Computed properties of PbGe4S3Te2 (I4mm)

This crystal was derived from SnGe4Se3Te2 (I4mm; itself made from GeSe by substitution) by replacing Se by S, then replacing Sn by Pb.

How was it computed?
Our DFT code relaxed the cell in r2SCAN, with our DFT code's soft PAW datasets, plane waves to 500 eV, Gaussian smearing of 0.1 eV. That geometry also served for the hybrid HSE06 (our DFT code). A copy was also relaxed with PBEsol (our DFT code).

Computing times, on virtual CPUs of a shared AMD EPYC server
Method | k-points | One run
r2SCAN (our DFT code) | 8×8×8 | 2.3 min on 1 CPU
r2SCAN (VASP) | 8×8×8 | not given
PBEsol (our DFT code) | 8×8×8 | 88 s on 1 CPU
rSCAN (VASP) | 8×8×8 | not given
HSE06 (our DFT code) | 5×5×5 | 55 s on 6 CPUs
r2SCANh (our DFT code) | 5×5×5 | 61 s on 6 CPUs
One run is the wall time to compute the 10-atom cell from scratch, at fixed geometry with those k-points, plus any analysis of its bands, orbitals and charges, which differs between methods.

A machine-learned potential finds that this structure, once disturbed, distorts and gains at least 35 meV per atom. Spin-orbit coupling is left out of the properties listed below, though the crystal holds Pb and Te. The formation energy's elemental references include the S8 molecule.

Where are the atoms?
The crystal is tetragonal (I4mm). Its primitive cell in POSCAR format:
PbGe4S3Te2
1.0
-4.0927 0 0
0 -4.0927 0
2.0463 2.0463 15.0604
Ge S Pb Te
4 3 1 2
Direct
0.9978 0.9978 0.9956
0.7827 0.7827 0.5654
0.1969 0.1969 0.3937
0.588 0.588 0.176
0.9185 0.9185 0.837
0.7032 0.7032 0.4065
0.507 0.507 0.0141
0.4025 0.4025 0.8049
0.2992 0.2992 0.5984
0.1043 0.1043 0.2085

What is known of its stability?
The polar vibrations of monochalcogenides of Ge, Sn or Pb are sensitive to the pseudopotential, the basis and, with a narrow gap or none, the k-mesh. Under one functional, two programs can differ on them by tens of cm⁻¹, and even on whether the cell is stable, so a difference between methods needn't come from the functional. At 0 K, PBEsol finds it unstable, with imaginary vibration at the zone centre (down to 113i cm⁻¹).

What does the calculation predict?
Property | r2SCAN | HSE06 | PBEsol
Band gap (eV) | 0.12 | 0.30 | 0.00
Formation energy (eV/atom) | −0.158 | n/a | −0.202
Volume per atom (Å³) | 25.23 | n/a | 24.21
Highest TO phonon at Γ (cm⁻¹) | n/a | n/a | 285